Trigonal K2MnSe2O6 from first principles

The starting structure is Crystallography Open Database 2001032.

Method
VASP relaxed the atoms and the lattice in PBE+U, with PBE PAW potentials (O, K_sv, Mn_pv, Se), a 520 eV cutoff, Gaussian smearing of 0.05 eV, U = 3.9 eV on Mn d and 4×3×3 k-points along the computed cell's own vectors. r2SCAN was run once at that geometry, with no U, from the same starting spins. The spins are collinear and spin–orbit coupling is left out, so no moment has an orbital part. An atom's moment is the part within a sphere round it, so the atoms' moments needn't add up to the cell's. In a test, such moments on V to Ni lay typically 0.2 to 0.4 μB from measured ordered moments. In a test, a search of spin orders like the one below ended with antiparallel spins for three in four known antiferromagnets, and with parallel ones for seven in eight ferromagnets.

Computing times, on virtual CPUs of a shared Intel Xeon server
Method | k-points | Work | Runs | Total CPU time
PBE+U (VASP) | 4×3×3 | 1 cell of 22 atoms, relaxed | 7 | 1.9 h
r2SCAN (VASP) | 4×3×3 | 1 cell of 22 atoms, fixed geometry | 1 | 35 min
A total includes any relaxation, mostly from another method's geometry, and further runs for band edges, spin states, other properties or references, whose cells and meshes can differ.

The PBE+U formation energy is against the pure elements, each relaxed by the same method but with no U on Mn. It includes the fitted corrections of Wang et al. (2021) that the Materials Project uses: −0.687 eV for each O and −1.668 eV for each Mn. In a test on known compounds, such values lay typically 0.05 eV per atom from measured enthalpies, and over 0.18 in one case of ten. It doesn't show whether the crystal is stable against other compounds.

Results
Property | Method and value
Net spin moment of the 22-atom cell | PBE+U gives 0.00 μB, r2SCAN gives 0.00 μB
Formation energy | PBE+U gives −1.771 eV/atom
Volume | PBE+U gives 16.31 Å³ per atom

In PBE+U the state given has antiparallel spins that cancel, and a gap at the computed k-points. Its spins started with sizes of 5 μB on Mn. The cell was doubled to hold this order. The crystal was first relaxed from a start with parallel spins, and two other patterns of signs were then tried at that geometry. The lower lay 4 meV per atom of Mn below the first state, so it was relaxed in its turn and is the one given. The first had parallel spins, with a net moment of 10.00 μB for this cell. So small a difference leaves the true order open. The relaxation kept the symmetry of the atoms and their starting spins. Any distortions of under 0.02 Å were then averaged out.

Structure
The crystal is trigonal (R-3m). Its 22-atom cell in fractional coordinates:
a, b, c = 5.71, 7.158, 9.157 Å; α, β, γ = 106.52°, 90°, 90°
O 0.5 0.4779 0.2499
O 0.2612 0.239 0.0111
O 0.7388 0.239 0.0111
O 0.5 0.5221 0.7501
O 0.2612 0.761 0.9889
O 0.7388 0.761 0.9889
O 0 0.9779 0.7499
O 0.7612 0.739 0.5111
O 0.2388 0.739 0.5111
O 0 0.0221 0.2501
O 0.7612 0.261 0.4889
O 0.2388 0.261 0.4889
K 0 0.6088 0.1956
K 0 0.3912 0.8044
K 0.5 0.1088 0.6956
K 0.5 0.8912 0.3044
Mn 0 0 0
Mn 0.5 0.5 0.5
Se 0.5 0.2435 0.1282
Se 0.5 0.7565 0.8718
Se 0 0.7435 0.6282
Se 0 0.2565 0.3718

Spin moments in μB, in the same order of atoms:
PBE+U: −0.01 0.01 0.01 −0.01 0.01 0.01 0.01 −0.01 −0.01 0.01 −0.01 −0.01 0.00 0.00 0.00 0.00 4.64 −4.64 0.00 0.00 0.00 0.00
r2SCAN: −0.02 0.02 0.02 −0.02 0.02 0.02 0.02 −0.02 −0.02 0.02 −0.02 −0.02 0.00 0.00 0.00 0.00 4.57 −4.57 0.00 0.00 0.00 0.00

Experiment
The measured lattice constant a is 5.615 Å (Wildner, 1992), while PBE+U gives 5.710 Å. The measured lattice constant c is 18.667 Å (Wildner, 1992), while PBE+U gives 19.062 Å.